Relaxed structures: YCu4

In YCu4, one Y atom in 6 was replaced by Sc, Zr or Er. All runs used one cell of 30 atoms, in which the atoms and the lattice relaxed.

YCu4 (Fmmm), relaxed in r2SCAN:
{"group": "Fmmm", "cell": {"a": 4.493, "b": 8.217, "c": 8.242}, "sites": [["Cu", "16m", 0, 0.1518, 0.349], ["Y", "4a", 0, 0, 0]]}

YCu4 (Fmmm), relaxed in PBEsol:
{"group": "Fmmm", "cell": {"a": 4.434, "b": 8.183, "c": 8.208}, "sites": [["Cu", "16m", 0, 0.1517, 0.3492], ["Y", "4a", 0, 0, 0]]}

YCu4 (Fmmm), relaxed in HSE06:
{"group": "Fmmm", "cell": {"a": 4.546, "b": 8.316, "c": 8.359}, "sites": [["Cu", "16m", 0, 0.1518, 0.3495], ["Y", "4a", 0, 0, 0]]}

Sc substituting for Y in YCu4 (Fmmm), 1 in 6, relaxed in r2SCAN:
{"group": "Cmmm", "cell": {"a": 8.189, "b": 13.384, "c": 8.213}, "sites": [["Cu", "8o", 0.151, 0, 0.3472], ["Cu", "8o", 0.152, 0.5, 0.1487], ["Cu", "16r", 0.1503, 0.1584, 0.1493], ["Cu", "16r", 0.1525, 0.3323, 0.3476], ["Sc", "2a", 0, 0, 0], ["Y", "2c", 0, 0.5, 0.5], ["Y", "4i", 0, 0.3293, 0], ["Y", "4j", 0, 0.1665, 0.5]]}

Sc substituting for Y in YCu4 (Fmmm), 1 in 6, relaxed in PBEsol:
{"group": "Cmmm", "cell": {"a": 8.161, "b": 13.205, "c": 8.183}, "sites": [["Cu", "8o", 0.1511, 0, 0.3476], ["Cu", "8o", 0.1517, 0.5, 0.1489], ["Cu", "16r", 0.1503, 0.1593, 0.1492], ["Cu", "16r", 0.1523, 0.3322, 0.3478], ["Sc", "2a", 0, 0, 0], ["Y", "2c", 0, 0.5, 0.5], ["Y", "4i", 0, 0.3297, 0], ["Y", "4j", 0, 0.1665, 0.5]]}

Sc substituting for Y in YCu4 (Fmmm), 1 in 6, relaxed in HSE06:
{"group": "Cmmm", "cell": {"a": 8.294, "b": 13.529, "c": 8.333}, "sites": [["Cu", "8o", 0.151, 0, 0.3477], ["Cu", "8o", 0.1519, 0.5, 0.1484], ["Cu", "16r", 0.1503, 0.1589, 0.1488], ["Cu", "16r", 0.1523, 0.3321, 0.3481], ["Sc", "2a", 0, 0, 0], ["Y", "2c", 0, 0.5, 0.5], ["Y", "4i", 0, 0.3296, 0], ["Y", "4j", 0, 0.1663, 0.5]]}

Zr substituting for Y in YCu4 (Fmmm), 1 in 6, relaxed in r2SCAN:
{"group": "Cmmm", "cell": {"a": 8.193, "b": 13.391, "c": 8.202}, "sites": [["Cu", "8o", 0.1503, 0, 0.347], ["Cu", "8o", 0.1523, 0.5, 0.1485], ["Cu", "16r", 0.1503, 0.1592, 0.1495], ["Cu", "16r", 0.1526, 0.3324, 0.3476], ["Y", "2c", 0, 0.5, 0.5], ["Y", "4i", 0, 0.3298, 0], ["Y", "4j", 0, 0.167, 0.5], ["Zr", "2a", 0, 0, 0]]}

Zr substituting for Y in YCu4 (Fmmm), 1 in 6, relaxed in PBEsol:
{"group": "Cmmm", "cell": {"a": 8.162, "b": 13.223, "c": 8.166}, "sites": [["Cu", "8o", 0.1503, 0, 0.3473], ["Cu", "8o", 0.1521, 0.5, 0.1488], ["Cu", "16r", 0.1503, 0.1599, 0.1496], ["Cu", "16r", 0.1523, 0.3324, 0.3478], ["Y", "2c", 0, 0.5, 0.5], ["Y", "4i", 0, 0.3302, 0], ["Y", "4j", 0, 0.167, 0.5], ["Zr", "2a", 0, 0, 0]]}

Zr substituting for Y in YCu4 (Fmmm), 1 in 6, relaxed in HSE06:
{"group": "Cmmm", "cell": {"a": 8.287, "b": 13.562, "c": 8.298}, "sites": [["Cu", "8o", 0.1498, 0, 0.3474], ["Cu", "8o", 0.1523, 0.5, 0.1479], ["Cu", "16r", 0.1499, 0.159, 0.1489], ["Cu", "16r", 0.1525, 0.3325, 0.3477], ["Y", "2c", 0, 0.5, 0.5], ["Y", "4i", 0, 0.3299, 0], ["Y", "4j", 0, 0.1672, 0.5], ["Zr", "2a", 0, 0, 0]]}
